Relaxed structures: SrTiO3

The amount of V in strained SrTiO3 was varied, by putting it in place of one Ti atom in cells of 30 and 20 atoms. In each cell the atoms and the lattice normal to the strained plane relaxed.

V substituting for Ti in SrTiO3 (P4/mmm), under +1.5% of biaxial strain in the (001) plane, 16.7% V, spin-polarized, relaxed in PBEsol:
{"group": "C2/m", "cell": {"a": 11.015, "b": 7.909, "c": 8.626, "beta": 106.83}, "sites": [["O", "2c", 0, 0, 0.5], ["O", "2d", 0, 0.5, 0.5], ["O", "4g", 0, 0.2483, 0], ["O", "4i", 0.0791, 0, 0.8376], ["O", "4i", 0.0817, 0.5, 0.8322], ["O", "4i", 0.1665, 0, 0.1651], ["O", "4i", 0.169, 0.5, 0.1652], ["O", "4i", 0.2496, 0, 0.5006], ["O", "8j", 0.1656, 0.2492, 0.6682], ["Sr", "4e", 0.25, 0.25, 0], ["Sr", "8j", 0.0825, 0.2498, 0.3321], ["Ti", "2b", 0, 0.5, 0], ["Ti", "4i", 0.1673, 0.5, 0.6681], ["Ti", "4i", 0.1673, 0, 0.6662], ["V", "2a", 0, 0, 0]]}

V substituting for Ti in SrTiO3 (P4/mmm), under +1.5% of biaxial strain in the (001) plane, 25% V, spin-polarized, relaxed in PBEsol:
{"group": "I4/mmm", "cell": {"a": 7.909, "c": 7.647}, "sites": [["O", "4d", 0, 0.5, 0.25], ["O", "4e", 0, 0, 0.245], ["O", "8i", 0, 0.2468, 0], ["O", "8j", 0, 0.2494, 0.5], ["Sr", "8f", 0.25, 0.25, 0.25], ["Ti", "2b", 0, 0, 0.5], ["Ti", "4c", 0, 0.5, 0], ["V", "2a", 0, 0, 0]]}
